Crystal record: AgCuAlGaSe2Te2 (C2)

This crystal was built from AgCuGa2Se2Te2 (C2) by making a 1 + 1 superlattice of Ga and Al (010) planes (on the ordered crystal's own axes).

We optimised the atoms and lattice with plane-wave HSE06 in VASP, keeping the symmetry. For comparison we relaxed it with r2SCAN (VASP) and the machine-learned potential PET-OMat-S+D3(BJ).

Computing times, on virtual CPUs of a shared AMD EPYC server
Method | k-points | One run
HSE06 (VASP) | 2×2×2 | not given
r2SCAN (VASP) | 5×5×5 | not given
TASK (GPAW) | 5×5×5 | 11 min on 2 CPUs
mBJ (VASP) | 5×5×5 | not given
PET-OMat-S+D3(BJ) | n/a | under 1 s on 1 CPU
One run is the wall time to compute the 8-atom cell from scratch, at fixed geometry with those k-points, plus any analysis of its bands, orbitals and charges, which differs between methods. Semilocal runs correct the energies, forces and stresses of HSE06 (VASP) for a coarse k-mesh, and a single run's time leaves them out.

Spin-orbit coupling is left out of the properties listed below, though the crystal holds Te. The HSE06 k-mesh is coarse, which can put its gap about 0.1 eV off.

The crystal is monoclinic (C2). Its primitive cell in extended XYZ format, in Å:
8
Lattice="0.0438 -5.9684 0 -6.0729 -0.008 0 -3.0145 -2.9882 -5.7888" pbc="T T T"
Cu -6.051 -2.992 -2.648
Al -3.015 -2.988 -0.016
Ga -2.993 -5.972 -2.734
Se -4.396 -1.575 -1.398
Se -1.633 -4.401 -1.398
Ag -6.029 -5.976 -0.032
Te -7.452 -7.443 -4.179
Te -4.606 -4.51 -4.179

Band gap (eV): HSE06 gives 1.53, r2SCAN gives 0.87
Formation energy (eV/atom): HSE06 gives −0.559, r2SCAN gives −0.493, PET-OMat-S+D3(BJ) gives −0.337
Volume per atom (Å³): HSE06 gives 26.23, r2SCAN gives 26.02, PET-OMat-S+D3(BJ) gives 25.66
Bulk modulus (GPa): PET-OMat-S+D3(BJ) gives 56
Harmonic-mean electron mass (m_e): r2SCAN gives 0.115
Harmonic-mean hole mass (m_e): r2SCAN gives 0.27

In HSE06 the gap is direct. LDA in the program GPAW disagrees on the band gap, giving 0.37 eV. PBEsol in the program VASP disagrees on the band gap, giving 0.39 eV.

At 0 K, PET-OMat-S+D3(BJ) finds no imaginary vibration in a supercell of 64 atoms.